Relaxed structures: LaPdAl

In LaPdAl, every Pd atom was replaced by Ni, Cu or Au. Each began in the structure of LaPdAl, and the atoms and the lattice relaxed within its symmetry.

LaPdAl (P-6m2), unstable to distortion according to a learned potential, relaxed in rev-vdW-DF2 (VASP):
{"group": "P-6m2", "cell": {"a": 4.464, "c": 4.043}, "sites": [["Al", "1f", "2/3", "1/3", 0.5], ["La", "1a", 0, 0, 0], ["Pd", "1d", "1/3", "2/3", 0.5]]}

LaPdAl (P-6m2), unstable to distortion according to a learned potential, relaxed in rSCAN (VASP):
{"group": "P-6m2", "cell": {"a": 4.458, "c": 4.117}, "sites": [["Al", "1f", "2/3", "1/3", 0.5], ["La", "1a", 0, 0, 0], ["Pd", "1d", "1/3", "2/3", 0.5]]}

LaPdAl (P-6m2), unstable to distortion according to a learned potential, relaxed in MS-PBEl (VASP):
{"group": "P-6m2", "cell": {"a": 4.453, "c": 4.106}, "sites": [["Al", "1f", "2/3", "1/3", 0.5], ["La", "1a", 0, 0, 0], ["Pd", "1d", "1/3", "2/3", 0.5]]}

LaPdAl (P-6m2), unstable to distortion according to a learned potential, relaxed in optB88-vdW (SIESTA):
{"group": "P-6m2", "cell": {"a": 4.509, "c": 4.06}, "sites": [["Al", "1f", "2/3", "1/3", 0.5], ["La", "1a", 0, 0, 0], ["Pd", "1d", "1/3", "2/3", 0.5]]}

LaNiAl (P-6m2), relaxed in PBEsol (GPAW):
{"group": "P-6m2", "cell": {"a": 4.272, "c": 4.021}, "sites": [["Al", "1f", "2/3", "1/3", 0.5], ["La", "1a", 0, 0, 0], ["Ni", "1d", "1/3", "2/3", 0.5]]}

LaNiAl (P-6m2), relaxed in rev-vdW-DF2 (VASP):
{"group": "P-6m2", "cell": {"a": 4.295, "c": 4.071}, "sites": [["Al", "1f", "2/3", "1/3", 0.5], ["La", "1a", 0, 0, 0], ["Ni", "1d", "1/3", "2/3", 0.5]]}

LaNiAl (P-6m2), relaxed in rSCAN (VASP):
{"group": "P-6m2", "cell": {"a": 4.292, "c": 4.126}, "sites": [["Al", "1f", "2/3", "1/3", 0.5], ["La", "1a", 0, 0, 0], ["Ni", "1d", "1/3", "2/3", 0.5]]}

LaNiAl (P-6m2), relaxed in MS-PBEl (VASP):
{"group": "P-6m2", "cell": {"a": 4.296, "c": 4.098}, "sites": [["Al", "1f", "2/3", "1/3", 0.5], ["La", "1a", 0, 0, 0], ["Ni", "1d", "1/3", "2/3", 0.5]]}

LaNiAl (P-6m2), relaxed in optB88-vdW (SIESTA):
{"group": "P-6m2", "cell": {"a": 4.309, "c": 4.116}, "sites": [["Al", "1f", "2/3", "1/3", 0.5], ["La", "1a", 0, 0, 0], ["Ni", "1d", "1/3", "2/3", 0.5]]}

LaCuAl (P-6m2), unstable to distortion according to a learned potential, relaxed in PBEsol (GPAW):
{"group": "P-6m2", "cell": {"a": 4.507, "c": 3.721}, "sites": [["Al", "1f", "2/3", "1/3", 0.5], ["Cu", "1d", "1/3", "2/3", 0.5], ["La", "1a", 0, 0, 0]]}

LaCuAl (P-6m2), unstable to distortion according to a learned potential, relaxed in rev-vdW-DF2 (VASP):
{"group": "P-6m2", "cell": {"a": 4.521, "c": 3.799}, "sites": [["Al", "1f", "2/3", "1/3", 0.5], ["Cu", "1d", "1/3", "2/3", 0.5], ["La", "1a", 0, 0, 0]]}

LaCuAl (P-6m2), unstable to distortion according to a learned potential, relaxed in rSCAN (VASP):
{"group": "P-6m2", "cell": {"a": 4.505, "c": 3.896}, "sites": [["Al", "1f", "2/3", "1/3", 0.5], ["Cu", "1d", "1/3", "2/3", 0.5], ["La", "1a", 0, 0, 0]]}

LaCuAl (P-6m2), unstable to distortion according to a learned potential, relaxed in MS-PBEl (VASP):
{"group": "P-6m2", "cell": {"a": 4.517, "c": 3.825}, "sites": [["Al", "1f", "2/3", "1/3", 0.5], ["Cu", "1d", "1/3", "2/3", 0.5], ["La", "1a", 0, 0, 0]]}

LaCuAl (P-6m2), unstable to distortion according to a learned potential, relaxed in optB88-vdW (SIESTA):
{"group": "P-6m2", "cell": {"a": 4.524, "c": 3.884}, "sites": [["Al", "1f", "2/3", "1/3", 0.5], ["Cu", "1d", "1/3", "2/3", 0.5], ["La", "1a", 0, 0, 0]]}

LaAuAl (P-6m2), unstable to distortion according to a learned potential, relaxed in PBEsol (GPAW):
{"group": "P-6m2", "cell": {"a": 4.602, "c": 3.832}, "sites": [["Al", "1f", "2/3", "1/3", 0.5], ["Au", "1d", "1/3", "2/3", 0.5], ["La", "1a", 0, 0, 0]]}

LaAuAl (P-6m2), unstable to distortion according to a learned potential, relaxed in rev-vdW-DF2 (VASP):
{"group": "P-6m2", "cell": {"a": 4.62, "c": 3.874}, "sites": [["Al", "1f", "2/3", "1/3", 0.5], ["Au", "1d", "1/3", "2/3", 0.5], ["La", "1a", 0, 0, 0]]}

LaAuAl (P-6m2), unstable to distortion according to a learned potential, relaxed in rSCAN (VASP):
{"group": "P-6m2", "cell": {"a": 4.615, "c": 3.945}, "sites": [["Al", "1f", "2/3", "1/3", 0.5], ["Au", "1d", "1/3", "2/3", 0.5], ["La", "1a", 0, 0, 0]]}

LaAuAl (P-6m2), unstable to distortion according to a learned potential, relaxed in MS-PBEl (VASP):
{"group": "P-6m2", "cell": {"a": 4.598, "c": 3.941}, "sites": [["Al", "1f", "2/3", "1/3", 0.5], ["Au", "1d", "1/3", "2/3", 0.5], ["La", "1a", 0, 0, 0]]}

LaAuAl (P-6m2), unstable to distortion according to a learned potential, relaxed in optB88-vdW (SIESTA):
{"group": "P-6m2", "cell": {"a": 4.658, "c": 3.916}, "sites": [["Al", "1f", "2/3", "1/3", 0.5], ["Au", "1d", "1/3", "2/3", 0.5], ["La", "1a", 0, 0, 0]]}

LaCuAl (P-6m2), held on the lattice of LaPdAl, relaxed in r2SCAN (our DFT code) (doubtful):
{"group": "P-6m2", "cell": {"a": 4.463, "c": 4.12}, "sites": [["Al", "1f", "2/3", "1/3", 0.5], ["Cu", "1d", "1/3", "2/3", 0.5], ["La", "1a", 0, 0, 0]]}

LaCuAl (P-6m2), held on the lattice of LaPdAl, relaxed in PBEsol (GPAW):
{"group": "P-6m2", "cell": {"a": 4.448, "c": 3.988}, "sites": [["Al", "1f", "2/3", "1/3", 0.5], ["Cu", "1d", "1/3", "2/3", 0.5], ["La", "1a", 0, 0, 0]]}

LaCuAl (P-6m2), held on the lattice of LaPdAl, relaxed in rev-vdW-DF2 (VASP):
{"group": "P-6m2", "cell": {"a": 4.467, "c": 4.034}, "sites": [["Al", "1f", "2/3", "1/3", 0.5], ["Cu", "1d", "1/3", "2/3", 0.5], ["La", "1a", 0, 0, 0]]}

LaCuAl (P-6m2), held on the lattice of LaPdAl, relaxed in rSCAN (VASP):
{"group": "P-6m2", "cell": {"a": 4.46, "c": 4.112}, "sites": [["Al", "1f", "2/3", "1/3", 0.5], ["Cu", "1d", "1/3", "2/3", 0.5], ["La", "1a", 0, 0, 0]]}

LaCuAl (P-6m2), held on the lattice of LaPdAl, relaxed in MS-PBEl (VASP):
{"group": "P-6m2", "cell": {"a": 4.455, "c": 4.102}, "sites": [["Al", "1f", "2/3", "1/3", 0.5], ["Cu", "1d", "1/3", "2/3", 0.5], ["La", "1a", 0, 0, 0]]}

LaCuAl (P-6m2), held on the lattice of LaPdAl, relaxed in optB88-vdW (SIESTA):
{"group": "P-6m2", "cell": {"a": 4.513, "c": 4.05}, "sites": [["Al", "1f", "2/3", "1/3", 0.5], ["Cu", "1d", "1/3", "2/3", 0.5], ["La", "1a", 0, 0, 0]]}
